Crystal record: WNiRu3 (Cm)

WNiRu3 was modelled from WNi4 (I4/m) by replacing 75% of the Ni by Ru in an ordered pattern.

We optimised the atoms and lattice with plane-wave r2SCAN in VASP, keeping the symmetry. For comparison we relaxed it with the machine-learned potential PET-OMat-S.

Computing times, on virtual CPUs of a shared AMD EPYC server
Method | k-points | One run
r2SCAN (VASP) | 12×12×12 | not given
r2SCAN (GPAW) | 12×12×12 | 23 min on 8 CPUs
PET-OMat-S | n/a | under 1 s on 1 CPU
One run is the wall time to compute the 5-atom cell from scratch, at fixed geometry with those k-points, plus any analysis of its bands, orbitals and charges, which differs between methods.

The properties listed below are for a state with no moment on Ni. The density of states is a broadened average over interpolated bands, and can be 20% or more from the value at the Fermi level itself.

The crystal is monoclinic (Cm). Its primitive cell in POSCAR format:
WNiRu3
1.0
-3.0165 2.9996 1.885
3.0165 -2.9996 1.885
2.9824 2.9655 -1.885
Ru Ni W
3 1 1
Direct
0.1926 0.3951 0.5877
0.8105 0.5913 0.4017
0.6026 0.2048 0.8074
0.3977 0.8036 0.2013
0.9967 0.0052 0.0019

Formation energy (eV/atom): r2SCAN gives 0.051, PET-OMat-S gives 0.044
Volume per atom (Å³): r2SCAN gives 13.49, PET-OMat-S gives 13.72
Bulk modulus (GPa): PET-OMat-S gives 270
Density of states within 0.4 eV of E_F (states/eV per atom): r2SCAN gives 0.84

It has no band gap in r2SCAN, and the states at the Fermi level are mainly Ru d.

At 0 K, PET-OMat-S finds no imaginary vibration in a supercell of 40 atoms. In r2SCAN it is unstable against its elements.